Relaxed structures: In2GaAl2P5

In In2GaAl2P5, every Al atom was replaced by B or As. Each began in the structure of In2GaAl2P5, and the atoms and the lattice relaxed within its symmetry.

In2GaB2P5 (R3m), relaxed in PBEsol:
{"group": "R3m", "cell": {"a": 3.69, "c": 46.903}, "sites": [["B", "3a", 0, 0, 0.3973], ["B", "3a", 0, 0, 0.5982], ["Ga", "3a", 0, 0, 0.2045], ["In", "3a", 0, 0, 0.797], ["In", "3a", 0, 0, 0.9977], ["P", "3a", 0, 0, 0.1554], ["P", "3a", 0, 0, 0.356], ["P", "3a", 0, 0, 0.5566], ["P", "3a", 0, 0, 0.7432], ["P", "3a", 0, 0, 0.944]]}

In2GaAs2P5 (R3m), relaxed in PBEsol:
{"group": "R3m", "cell": {"a": 4.249, "c": 43.694}, "sites": [["As", "3a", 0, 0, 0.404], ["As", "3a", 0, 0, 0.6045], ["Ga", "3a", 0, 0, 0.2053], ["In", "3a", 0, 0, 0.0003], ["In", "3a", 0, 0, 0.7997], ["P", "3a", 0, 0, 0.1512], ["P", "3a", 0, 0, 0.3507], ["P", "3a", 0, 0, 0.5512], ["P", "3a", 0, 0, 0.7411], ["P", "3a", 0, 0, 0.9418]]}
